Tetragonal KLaHfO4 from first principles

This crystal was built from KLaTiO4 (P4/nmm) by replacing Ti by Hf.

We optimised the atoms and lattice with plane-wave PBEsol, keeping the symmetry. We then ran the hybrid HSE06 on the result. For comparison we relaxed it with the machine-learned potential MACE-MPA-0 and r2SCAN.

Computing times, on virtual CPUs of a shared Intel Xeon (Granite Rapids) server
Method | k-points | One run
PBEsol | 9×9×3 | 1.8 min on 1 CPU
r2SCAN | 9×9×3 | 97 s on 1 CPU
HSE06 | 5×5×2 | 2.2 min on 4 CPUs
MACE-MPA-0 | n/a | under 1 s on 1 CPU
One run is the wall time to compute the 14-atom cell from scratch, at fixed geometry with those k-points, plus any analysis of its bands, orbitals and charges, which differs between methods.

The crystal is tetragonal (P4/nmm). Its primitive cell in extended XYZ format, in Å:
14
Lattice="3.9654 0 0 0 3.9654 0 0 0 13.7897" pbc="T T T"
O 0 0 2.948
O 1.983 1.983 2.948
O 1.983 1.983 10.842
O 0 0 10.842
O 0 1.983 8.414
O 1.983 0 5.376
O 0 1.983 12.897
O 1.983 0 0.892
K 0 1.983 5.746
K 1.983 0 8.044
Hf 1.983 0 3.469
Hf 0 1.983 10.32
La 0 1.983 1.374
La 1.983 0 12.415

K has 5 O at 2.67 to 2.83 Å; Hf has 5 O at 1.91 to 2.05 Å.

Property | PBEsol | HSE06 | MACE-MPA-0 | r2SCAN
Band gap (eV) | 3.38 | 5.07 | n/a | 3.86
Formation energy (eV/atom) | −3.129 | n/a | n/a | n/a
Volume per atom (Å³) | 15.49 | n/a | 16.16 | 15.73
Bulk modulus (GPa) | 95 | n/a | 78 | 97
Shear modulus (GPa) | 44 | n/a | 39 | 45
Debye temperature from elasticity (K) | 349 | n/a | 330 | 352
Highest TO phonon at Γ (cm⁻¹) | 749 | n/a | 770 | 763

In PBEsol the gap is indirect; the valence edge is mainly O p; the conduction edge is mainly La d and La f.

At 0 K, PBEsol finds no imaginary vibration at the zone centre, though MACE-MPA-0 finds it unstable, with imaginary vibration in a supercell of 56 atoms (down to 110i cm⁻¹).